Crystal record: In4C2Sn (R3m)

In4C2Sn was built from Al4C2Si (R3m; itself made from Al4C3 by substitution) by replacing Si by Sn, then replacing Al by In.

We optimised the atoms and lattice with plane-wave rev-vdW-DF2 in Quantum ESPRESSO, keeping the symmetry.

Computing times, on virtual CPUs of a shared server
Method | k-points | One run
rev-vdW-DF2 (Quantum ESPRESSO) | 11×11×11 | 5.1 min on 16 CPUs
r2SCAN+rVV10 (VASP) | 11×11×11 | not given
One run is the wall time to compute the 7-atom cell from scratch, at fixed geometry with those k-points, plus any analysis of its bands, orbitals and charges, which differs between methods.

A machine-learned potential finds that this structure, once disturbed, distorts and gains at least 9 meV per atom. The density of states is a broadened average over interpolated bands, and can be 20% or more from the value at the Fermi level itself. The formation energy's elemental references include diamond-cubic C.

The crystal is trigonal (R3m). Its primitive cell in extended XYZ format, in Å:
7
Lattice="-3.5756 0 0 1.7878 -3.0965 0 1.7878 1.0322 13.5975" pbc="T T T"
C 0 -2.064 3.932
C 0 0 0.559
In 0 -2.064 7.204
In 0 0 4.508
In 0 -2.064 1.724
In 0 0 12.89
Sn 0 0 9.976

Property | rev-vdW-DF2
Formation energy (eV/atom) | 0.717
Volume per atom (Å³) | 21.51
Density of states at E_F (states/eV per atom) | 0.30

It has no band gap in rev-vdW-DF2.

In rev-vdW-DF2 it is unstable against its elements.